Relaxed structures: IrCo

Films of IrCo were cut with (0001) or (10-11) faces. Each has the bulk's composition, and bare surfaces. Indices refer to the conventional cell of the ordered crystal (R-3m). On the cubic axes of the simpler crystal in which Co and Ir aren't told apart, (0001) is of the type {111} and (10-11) is of the type {533}. The in-plane lattice was held at the bulk's, and all atoms relaxed.

IrCo (R-3m), spin-polarized, relaxed in r2SCAN:
{"group": "R-3m", "cell": {"a": 2.653, "c": 25.158}, "sites": [["Co", "6c", 0, 0, 0.1289], ["Ir", "6c", 0, 0, 0.3784]]}

The (0001) surface of IrCo (R-3m), 8.3 Å film, spin-polarized, relaxed in r2SCAN:
4
Lattice="2.6532 0 0 -1.3266 2.2977 0 0 0 19.0576" pbc="T T F"
Ir 1.327 0.766 6.463
Co 0 0 8.506
Co 0 1.532 10.551
Ir 1.327 0.766 12.594

The (0001) surface of IrCo (R-3m), 8.3 Å film, spin-polarized, relaxed in PBEsol:
4
Lattice="2.6374 0 0 -1.3187 2.2841 0 0 0 19.0576" pbc="T T F"
Ir 1.319 0.761 6.529
Co 0 0 8.562
Co 0 1.523 10.496
Ir 1.319 0.761 12.528

The (10-11) surface of IrCo (R-3m), 9.1 Å film, spin-polarized, relaxed in r2SCAN (doubtful: the cells may differ in a second way, such as a distortion that only some of them made, so their differences needn't come from the stated change):
16
Lattice="2.6532 0 0 -1.3266 8.4209 0 0 0 21.5405" pbc="T T F"
Ir 1.327 6.313 6.766
Co 1.327 2.398 7.409
Co 0 4.381 7.712
Ir 0 0.295 7.915
Ir 0 6.602 9.009
Co 0 2.619 9.428
Co 1.327 4.568 9.924
Ir 1.327 0.592 10.25
Ir 1.327 6.781 11.29
Co 1.327 2.806 11.616
Co 0 4.754 12.112
Ir 0 0.771 12.531
Ir 0 7.078 13.625
Co 0 2.992 13.829
Co 1.327 4.976 14.132
Ir 1.327 1.061 14.774
